Trigonal CaCu2Sb2 from first principles

This crystal was modelled from CaZn2Sb2 (P-3m1) by replacing Zn by Cu.

We optimised the atoms and lattice with plane-wave PBEsol, keeping the symmetry. For comparison we relaxed it with the machine-learned potential PET-OMat-S.

Computing times, on virtual CPUs of a shared Intel Xeon (Granite Rapids) server
Method | k-points | One run
PBEsol | 10×10×5 | 17 s on 1 CPU
r2SCAN | 10×10×5 | 79 s on 1 CPU
PET-OMat-S | n/a | under 1 s on 1 CPU
One run is the wall time to compute the 5-atom cell from scratch, at fixed geometry with those k-points, plus any analysis of its bands, orbitals and charges, which differs between methods.

A machine-learned potential finds that this structure, once disturbed, distorts and gains at least 27 meV per atom. PBEsol: This metal's shear constants change too much with the k-mesh or smearing to give. The plasma energy is the unscreened one, from the bands' slopes on the Fermi surface, which was sampled on a fine grid of its own, and not on the k-mesh. It is not the plasmon's energy, which is shifted by transitions between bands. Among metals that have been measured, Drude fits to optical data mostly come within 10% of such values for simple and noble metals. They are up to about 40% lower for transition metals and their compounds, and lower still for strongly correlated ones. The mean over directions is a root mean square. The product ρλ of resistivity and mean free path follows from the Fermi surface alone, which was sampled on a fine grid of its own, and not on the k-mesh. It assumes one mean free path λ for all electrons, and gives neither ρ nor λ by itself. The smaller it is, the less resistivity a thin film's or wire's surfaces add. As a guide to real films it is rough: among metals that have been measured, fits to resistivity against thickness match it for some, and are larger for most, at times tenfold. The mean over directions is a harmonic one.

Property | PBEsol | PET-OMat-S
Formation energy (eV/atom) | −0.297 | −0.287
Volume per atom (Å³) | 22.20 | 23.27
Drude plasma energy (mean over directions), in eV | 4.24 | n/a
Resistivity times mean free path, ρλ (mean over directions), in 10⁻¹⁶ Ω m² | 18.5 | n/a

It has no band gap in PBEsol.

At 0 K, PBEsol finds it unstable against strain.

{"space_group": "P-3m1 (No. 164)", "abc_angstrom": [4.393, 4.393, 6.64], "angles": [90, 90, 120], "sites": [["Ca", "1a", 0, 0, 0], ["Cu", "2d", 0.6667, 0.3333, 0.3042], ["Sb", "2d", 0.3333, 0.6667, 0.294]]}